Relaxed structures: Y3ScO6

In Y3ScO6, one O atom in 18 (next to 4 Y) was replaced by N, F or Cl. All runs used one cell of 30 atoms, in which the atoms and the lattice relaxed.

N substituting for O (next to 4 Y) in Y3ScO6 (P3m1), 1 in 18, spin-polarized, relaxed in PBEsol (Quantum ESPRESSO):
{"group": "P31m", "cell": {"a": 6.213, "c": 11.4}, "sites": [["N", "1a", 0, 0, 0.6696], ["O", "1a", 0, 0, 0.1901], ["O", "2b", "1/3", "2/3", 0.1876], ["O", "2b", "1/3", "2/3", 0.6741], ["O", "3c", 0, 0.3291, 0.4904], ["O", "3c", 0, 0.3314, 0.0081], ["O", "3c", 0, 0.6646, 0.3328], ["O", "3c", 0, 0.6669, 0.8238], ["Sc", "1a", 0, 0, 0.3723], ["Sc", "2b", "1/3", "2/3", 0.3685], ["Y", "1a", 0, 0, 0.8744], ["Y", "2b", "1/3", "2/3", 0.8726], ["Y", "3c", 0, 0.6611, 0.6119], ["Y", "3c", 0, 0.6675, 0.129]]}

F substituting for O (next to 4 Y) in Y3ScO6 (P3m1), 1 in 18, spin-polarized, relaxed in PBEsol (Quantum ESPRESSO):
{"group": "P31m", "cell": {"a": 6.223, "c": 11.364}, "sites": [["F", "1a", 0, 0, 0.6718], ["O", "1a", 0, 0, 0.1847], ["O", "2b", "1/3", "2/3", 0.1845], ["O", "2b", "1/3", "2/3", 0.6727], ["O", "3c", 0, 0.3272, 0.5032], ["O", "3c", 0, 0.3324, 0.0039], ["O", "3c", 0, 0.665, 0.3386], ["O", "3c", 0, 0.6748, 0.8174], ["Sc", "1a", 0, 0, 0.3688], ["Sc", "2b", "1/3", "2/3", 0.3658], ["Y", "1a", 0, 0, 0.8851], ["Y", "2b", "1/3", "2/3", 0.8701], ["Y", "3c", 0, 0.653, 0.6063], ["Y", "3c", 0, 0.6658, 0.1317]]}

Cl substituting for O (next to 4 Y) in Y3ScO6 (P3m1), 1 in 18, spin-polarized, relaxed in PBEsol (Quantum ESPRESSO):
{"group": "P31m", "cell": {"a": 6.189, "c": 12.855}, "sites": [["Cl", "1a", 0, 0, 0.6886], ["O", "1a", 0, 0, 0.2136], ["O", "2b", "1/3", "2/3", 0.1935], ["O", "2b", "1/3", "2/3", 0.6523], ["O", "3c", 0, 0.2871, 0.4905], ["O", "3c", 0, 0.2917, 0.0402], ["O", "3c", 0, 0.6501, 0.3517], ["O", "3c", 0, 0.6644, 0.8582], ["Sc", "1a", 0, 0, 0.3739], ["Sc", "2b", "1/3", "2/3", 0.3463], ["Y", "1a", 0, 0, 0.9202], ["Y", "2b", "1/3", "2/3", 0.8228], ["Y", "3c", 0, 0.6321, 0.557], ["Y", "3c", 0, 0.672, 0.127]]}
